Relaxed structures: KSnAs

In KSnAs, every K atom was replaced by Na or Rb. Each began in the structure of KSnAs, and the atoms and the lattice relaxed within its symmetry.

KSnAs (R3m), relaxed in PBEsol (Quantum ESPRESSO):
{"group": "R3m", "cell": {"a": 4.069, "c": 19.442}, "sites": [["As", "3a", 0, 0, 0.2112], ["K", "3a", 0, 0, 0.0001], ["Sn", "3a", 0, 0, 0.8084]]}

KSnAs (R3m), relaxed in LDA (GPAW):
{"group": "R3m", "cell": {"a": 4.019, "c": 19.028}, "sites": [["As", "3a", 0, 0, 0.7884], ["K", "3a", 0, 0, 0.9997], ["Sn", "3a", 0, 0, 0.1923]]}

KSnAs (R3m), relaxed in rMS-RPBEl (VASP):
{"group": "R3m", "cell": {"a": 4.144, "c": 20.186}, "sites": [["As", "3a", 0, 0, 0.2095], ["K", "3a", 0, 0, 0.0002], ["Sn", "3a", 0, 0, 0.81]]}

KSnAs (R3m), relaxed in MS2 (GPAW):
{"group": "R3m", "cell": {"a": 4.071, "c": 19.727}, "sites": [["As", "3a", 0, 0, 0.2103], ["K", "3a", 0, 0, 0.0001], ["Sn", "3a", 0, 0, 0.8093]]}

NaSnAs (R3m), relaxed in PBEsol (Quantum ESPRESSO):
{"group": "R3m", "cell": {"a": 3.98, "c": 17.824}, "sites": [["As", "3a", 0, 0, 0.7836], ["Na", "3a", 0, 0, 0.0014], ["Sn", "3a", 0, 0, 0.1952]]}

NaSnAs (R3m), relaxed in LDA (GPAW):
{"group": "R3m", "cell": {"a": 3.935, "c": 17.438}, "sites": [["As", "3a", 0, 0, 0.2168], ["Na", "3a", 0, 0, 0.9988], ["Sn", "3a", 0, 0, 0.8041]]}

NaSnAs (R3m), relaxed in MS2 (GPAW):
{"group": "R3m", "cell": {"a": 3.97, "c": 17.934}, "sites": [["As", "3a", 0, 0, 0.7842], ["Na", "3a", 0, 0, 0.0014], ["Sn", "3a", 0, 0, 0.1946]]}

RbSnAs (R3m), relaxed in LDA (GPAW):
{"group": "R3m", "cell": {"a": 4.059, "c": 19.874}, "sites": [["As", "3a", 0, 0, 0.7905], ["Rb", "3a", 0, 0, 0.9993], ["Sn", "3a", 0, 0, 0.1905]]}

RbSnAs (R3m), relaxed in rMS-RPBEl (VASP):
{"group": "R3m", "cell": {"a": 4.194, "c": 20.978}, "sites": [["As", "3a", 0, 0, 0.2077], ["Rb", "3a", 0, 0, 0.0005], ["Sn", "3a", 0, 0, 0.8115]]}

RbSnAs (R3m), relaxed in MS2 (GPAW):
{"group": "R3m", "cell": {"a": 4.116, "c": 20.586}, "sites": [["As", "3a", 0, 0, 0.2083], ["Rb", "3a", 0, 0, 0.0005], ["Sn", "3a", 0, 0, 0.8109]]}

RbSnAs (R3m), held on the lattice of KSnAs, relaxed in r2SCAN (VASP):
{"group": "R3m", "cell": {"a": 4.107, "c": 19.624}, "sites": [["As", "3a", 0, 0, 0.2093], ["Rb", "3a", 0, 0, 0.0015], ["Sn", "3a", 0, 0, 0.809]]}

RbSnAs (R3m), held on the lattice of KSnAs, relaxed in PBEsol (Quantum ESPRESSO):
{"group": "R3m", "cell": {"a": 4.069, "c": 19.442}, "sites": [["As", "3a", 0, 0, 0.21], ["Rb", "3a", 0, 0, 0.0014], ["Sn", "3a", 0, 0, 0.8083]]}

RbSnAs (R3m), held on the lattice of KSnAs, relaxed in LDA (GPAW):
{"group": "R3m", "cell": {"a": 4.019, "c": 19.028}, "sites": [["As", "3a", 0, 0, 0.2103], ["Rb", "3a", 0, 0, 0.0017], ["Sn", "3a", 0, 0, 0.8077]]}

RbSnAs (R3m), held on the lattice of KSnAs, relaxed in rMS-RPBEl (VASP):
{"group": "R3m", "cell": {"a": 4.144, "c": 20.186}, "sites": [["As", "3a", 0, 0, 0.7916], ["Rb", "3a", 0, 0, 0.9986], ["Sn", "3a", 0, 0, 0.1901]]}

RbSnAs (R3m), held on the lattice of KSnAs, relaxed in MS2 (GPAW):
{"group": "R3m", "cell": {"a": 4.071, "c": 19.728}, "sites": [["As", "3a", 0, 0, 0.7909], ["Rb", "3a", 0, 0, 0.9986], ["Sn", "3a", 0, 0, 0.1908]]}
